Relaxed structures: W4Se5Te3

In W4Se5Te3, every W atom was replaced by Mo, Sn or Re. Each began in the structure of W4Se5Te3, and the atoms and the lattice relaxed within its symmetry.

Mo4Se5Te3 (P3m1), relaxed in r2SCAN+D3(BJ) (VASP):
{"group": "P3m1", "cell": {"a": 3.389, "c": 26.791}, "sites": [["Mo", "1b", "1/3", "2/3", 0.1181], ["Mo", "1b", "1/3", "2/3", 0.6263], ["Mo", "1c", "2/3", "1/3", 0.3717], ["Mo", "1c", "2/3", "1/3", 0.8808], ["Se", "1b", "1/3", "2/3", 0.3115], ["Se", "1b", "1/3", "2/3", 0.941], ["Se", "1c", "2/3", "1/3", 0.0579], ["Se", "1c", "2/3", "1/3", 0.5655], ["Se", "1c", "2/3", "1/3", 0.6871], ["Te", "1b", "1/3", "2/3", 0.4413], ["Te", "1b", "1/3", "2/3", 0.8112], ["Te", "1c", "2/3", "1/3", 0.1877]]}

Mo4Se5Te3 (P3m1), relaxed in rev-vdW-DF2 (VASP):
{"group": "P3m1", "cell": {"a": 3.39, "c": 26.792}, "sites": [["Mo", "1b", "1/3", "2/3", 0.1183], ["Mo", "1b", "1/3", "2/3", 0.6262], ["Mo", "1c", "2/3", "1/3", 0.3718], ["Mo", "1c", "2/3", "1/3", 0.8805], ["Se", "1b", "1/3", "2/3", 0.3108], ["Se", "1b", "1/3", "2/3", 0.9415], ["Se", "1c", "2/3", "1/3", 0.0575], ["Se", "1c", "2/3", "1/3", 0.5647], ["Se", "1c", "2/3", "1/3", 0.6877], ["Te", "1b", "1/3", "2/3", 0.4421], ["Te", "1b", "1/3", "2/3", 0.8102], ["Te", "1c", "2/3", "1/3", 0.1887]]}

Sn4Se5Te3 (P3m1), unstable to distortion according to a learned potential, relaxed in r2SCAN+D3(BJ) (VASP):
{"group": "P3m1", "cell": {"a": 3.945, "c": 24.071}, "sites": [["Se", "1b", "1/3", "2/3", 0.2967], ["Se", "1b", "1/3", "2/3", 0.9448], ["Se", "1c", "2/3", "1/3", 0.0536], ["Se", "1c", "2/3", "1/3", 0.5577], ["Se", "1c", "2/3", "1/3", 0.703], ["Sn", "1b", "1/3", "2/3", 0.1209], ["Sn", "1b", "1/3", "2/3", 0.6267], ["Sn", "1c", "2/3", "1/3", 0.3715], ["Sn", "1c", "2/3", "1/3", 0.8777], ["Te", "1b", "1/3", "2/3", 0.4495], ["Te", "1b", "1/3", "2/3", 0.7934], ["Te", "1c", "2/3", "1/3", 0.2045]]}

Sn4Se5Te3 (P3m1), unstable to distortion according to a learned potential, relaxed in rev-vdW-DF2 (VASP):
{"group": "P3m1", "cell": {"a": 3.983, "c": 24.042}, "sites": [["Se", "1b", "1/3", "2/3", 0.2962], ["Se", "1b", "1/3", "2/3", 0.9471], ["Se", "1c", "2/3", "1/3", 0.0514], ["Se", "1c", "2/3", "1/3", 0.5547], ["Se", "1c", "2/3", "1/3", 0.7034], ["Sn", "1b", "1/3", "2/3", 0.1193], ["Sn", "1b", "1/3", "2/3", 0.6254], ["Sn", "1c", "2/3", "1/3", 0.3726], ["Sn", "1c", "2/3", "1/3", 0.8793], ["Te", "1b", "1/3", "2/3", 0.4524], ["Te", "1b", "1/3", "2/3", 0.792], ["Te", "1c", "2/3", "1/3", 0.2061]]}

Re4Se5Te3 (P3m1), unstable to distortion according to a learned potential, relaxed in r2SCAN+D3(BJ) (VASP):
{"group": "P3m1", "cell": {"a": 3.501, "c": 25.616}, "sites": [["Re", "1b", "1/3", "2/3", 0.1185], ["Re", "1b", "1/3", "2/3", 0.6261], ["Re", "1c", "2/3", "1/3", 0.3715], ["Re", "1c", "2/3", "1/3", 0.8804], ["Se", "1b", "1/3", "2/3", 0.3133], ["Se", "1b", "1/3", "2/3", 0.9386], ["Se", "1c", "2/3", "1/3", 0.0603], ["Se", "1c", "2/3", "1/3", 0.5671], ["Se", "1c", "2/3", "1/3", 0.685], ["Te", "1b", "1/3", "2/3", 0.4401], ["Te", "1b", "1/3", "2/3", 0.8119], ["Te", "1c", "2/3", "1/3", 0.1871]]}

Re4Se5Te3 (P3m1), unstable to distortion according to a learned potential, relaxed in rev-vdW-DF2 (VASP) (doubtful: it relaxed to a cell whose proportions differ from the given one's by over 8%):
{"group": "P3m1", "cell": {"a": 3.358, "c": 26.663}, "sites": [["Re", "1b", "1/3", "2/3", 0.1174], ["Re", "1b", "1/3", "2/3", 0.6259], ["Re", "1c", "2/3", "1/3", 0.3721], ["Re", "1c", "2/3", "1/3", 0.88], ["Se", "1b", "1/3", "2/3", 0.3124], ["Se", "1b", "1/3", "2/3", 0.9395], ["Se", "1c", "2/3", "1/3", 0.0577], ["Se", "1c", "2/3", "1/3", 0.5648], ["Se", "1c", "2/3", "1/3", 0.6871], ["Te", "1b", "1/3", "2/3", 0.4458], ["Te", "1b", "1/3", "2/3", 0.806], ["Te", "1c", "2/3", "1/3", 0.1913]]}

Sn4Se5Te3 (P3m1), held on the lattice of W4Se5Te3, relaxed in r2SCAN+D3(BJ) (VASP):
{"group": "P3m1", "cell": {"a": 3.385, "c": 26.943}, "sites": [["Se", "1b", "1/3", "2/3", 0.3047], ["Se", "1b", "1/3", "2/3", 0.9476], ["Se", "1c", "2/3", "1/3", 0.0465], ["Se", "1c", "2/3", "1/3", 0.5564], ["Se", "1c", "2/3", "1/3", 0.6946], ["Sn", "1b", "1/3", "2/3", 0.1119], ["Sn", "1b", "1/3", "2/3", 0.6262], ["Sn", "1c", "2/3", "1/3", 0.3708], ["Sn", "1c", "2/3", "1/3", 0.8824], ["Te", "1b", "1/3", "2/3", 0.468], ["Te", "1b", "1/3", "2/3", 0.7866], ["Te", "1c", "2/3", "1/3", 0.2043]]}

Sn4Se5Te3 (P3m1), held on the lattice of W4Se5Te3, relaxed in rev-vdW-DF2 (VASP):
{"group": "P3m1", "cell": {"a": 3.388, "c": 26.955}, "sites": [["Se", "1b", "1/3", "2/3", 0.2995], ["Se", "1b", "1/3", "2/3", 0.9519], ["Se", "1c", "2/3", "1/3", 0.0425], ["Se", "1c", "2/3", "1/3", 0.5511], ["Se", "1c", "2/3", "1/3", 0.7002], ["Sn", "1b", "1/3", "2/3", 0.1122], ["Sn", "1b", "1/3", "2/3", 0.6269], ["Sn", "1c", "2/3", "1/3", 0.3703], ["Sn", "1c", "2/3", "1/3", 0.8829], ["Te", "1b", "1/3", "2/3", 0.4689], ["Te", "1b", "1/3", "2/3", 0.7852], ["Te", "1c", "2/3", "1/3", 0.2082]]}
